Crystal record: AuInO2 (P4mm)

The starting structure is that of PbO (P4/nmm), with Pb replaced by equal parts of Au and In in one ordered arrangement.

VASP relaxed the cell in PBE+D3(BJ), with PBE PAW potentials (O, In_d, Au), a 520 eV cutoff, Gaussian smearing of 0.1 eV.

Computing times, on virtual CPUs of a shared server
Method | k-points | One run
PBE+D3(BJ) (VASP) | 9×9×10 | 1.7 min on 1 CPU
r2SCAN (VASP) | 9×9×10 | 7.8 min on 1 CPU
One run is the wall time to compute the 4-atom cell from scratch, at fixed geometry with those k-points, plus any analysis of its bands, orbitals and charges, which differs between methods.

A machine-learned potential finds that this structure, once disturbed, distorts and gains at least 329 meV per atom. The density of states is a broadened average over interpolated bands, and can be 20% or more from the value at the Fermi level itself. The Fermi velocity is from interpolated bands, which at times puts it 10 to 20% too low.

The crystal is tetragonal (P4mm). Its primitive cell in JSON:
{"lattice_angstrom": [[3.9801, 0.0, 0.0], [0.0, 3.9801, 0.0], [0.0, 0.0, 3.5524]], "species": ["O", "O", "In", "Au"], "fractional": [[0.5, 0.0, 0.0317], [0.0, 0.5, 0.0317], [0.5, 0.5, 0.2685], [0.0, 0.0, 0.6681]]}

Property | PBE+D3(BJ)
Formation energy (eV/atom) | −0.312
Volume per atom (Å³) | 14.07
Density of states at E_F (states/eV per atom) | 0.60
Mean Fermi velocity (10⁵ m/s) | 2.2

It has no band gap in PBE+D3(BJ), and the states at the Fermi level are mainly O p and Au d.